Monoclinic TaMoAs2Cl2 from first principles

The starting structure is that of MoS2 (R3m), with half of the Mo replaced by Ta and S replaced by equal parts of As and Cl in one ordered arrangement.

GPAW relaxed the cell in PBE+D3(BJ), with GPAW's PBE PAW data sets, plane waves to 500 eV, Gaussian smearing of 0.1 eV, D3(BJ) dispersion.

Computing times, on virtual CPUs of a shared server
Method | k-points | One run
PBE+D3(BJ) (GPAW) | 11×7×11 | 3 min on 6 CPUs
One run is the wall time to compute the 6-atom cell from scratch, at fixed geometry with those k-points, plus any analysis of its bands, orbitals and charges, which differs between methods.

The density of states is a broadened average over interpolated bands, and can be 20% or more from the value at the Fermi level itself. The k-mesh alone can make changes of about 3% in the density of states, so its trend here is hardly resolved.

Method | Formation energy (eV/atom) | Volume per atom (Å³) | Density of states at E_F (states/eV per atom)
PBE+D3(BJ) | −0.437 | 18.50 | 0.49

It has no band gap in PBE+D3(BJ), and the states at the Fermi level are mainly Mo d, Ta d and As p.

The crystal is monoclinic (Cm). Its primitive cell in POSCAR format:
TaMoAs2Cl2
1.0
0 3.2503 0
-5.7325 0 -0.0027
1.509 -1.6252 5.958
Cl As Mo Ta
2 2 1 1
Direct
0.1317 0.3983 0.2633
0.3666 0.7641 0.7332
0.8554 0.2469 0.7109
0.6474 0.92 0.2948
0.0034 0.999 0.0068
0.4975 0.5056 0.9951